LaNiCuZn (R3m)

LaNiCuZn was derived from YNiCuZn (R3m) by replacing Y by La.

The geometry is from r2SCAN (500 eV cutoff) under symmetry constraints. Values from the hybrid HSE06 follow a separate relaxation.

Computing times, on virtual CPUs of a shared AMD EPYC server
Method | k-points | One run
r2SCAN | 10×10×10 | 68 s on 1 CPU
HSE06 | 8×8×8 | 57 s on 4 CPUs
One run is the wall time to compute the 4-atom cell from scratch, at fixed geometry with those k-points, plus any analysis of its bands, orbitals and charges, which differs between methods.

The properties listed below are for a state with no moment on Ni. The plasma energy is the unscreened one, from the bands' slopes on the Fermi surface, which was sampled on a fine grid of its own, and not on the k-mesh. It is not the plasmon's energy, which is shifted by transitions between bands. Among metals that have been measured, Drude fits to optical data mostly come within 10% of such values for simple and noble metals. They are up to about 40% lower for transition metals and their compounds, and lower still for strongly correlated ones. The mean over directions is a root mean square, and can be far from the value in any one direction: here the values in the basal plane and along c differ by a factor of up to 1.5. The resistivity is only the part that phonons cause in a perfect, ordered crystal, by the Boltzmann equation with harmonic phonons and no thermal expansion. In tests, half of 74 compounds measured 1.1 to 2 times r2SCAN's value, or 1.2 to 2.1 times PBEsol's, in part from their defects. A quarter measured more, carbides often several times as much, and a few about a third less than was computed. The mean over directions is the inverse of the mean conductivity, and is near a polycrystal's value. HSE06 tends to make a metal's bands too wide and its moments too large, so a GGA is often nearer to measurement.

Property | Method and value
Formation energy (eV/atom) | r2SCAN gives −0.292, HSE06 gives −0.302
Volume per atom (Å³) | r2SCAN gives 18.64, HSE06 gives 18.98
Resistivity from phonons at 300 K (mean over directions), in μΩ cm | r2SCAN gives 35.2
Drude plasma energy (mean over directions), in eV | r2SCAN gives 4.61

It has no band gap in r2SCAN. It has none in HSE06 either.

At 0 K, r2SCAN finds no imaginary vibration in a supercell of 256 atoms.

The crystal is trigonal (R3m). Its primitive cell in POSCAR format:
LaNiCuZn
1.0
2.1142 1.2206 4.8156
-2.1142 1.2206 4.8156
0 -2.4413 4.8156
Ni Cu Zn La
1 1 1 1
Direct
0.8041 0.8041 0.8041
0.1971 0.1971 0.1971
0.4921 0.4921 0.4921
0.9994 0.9994 0.9994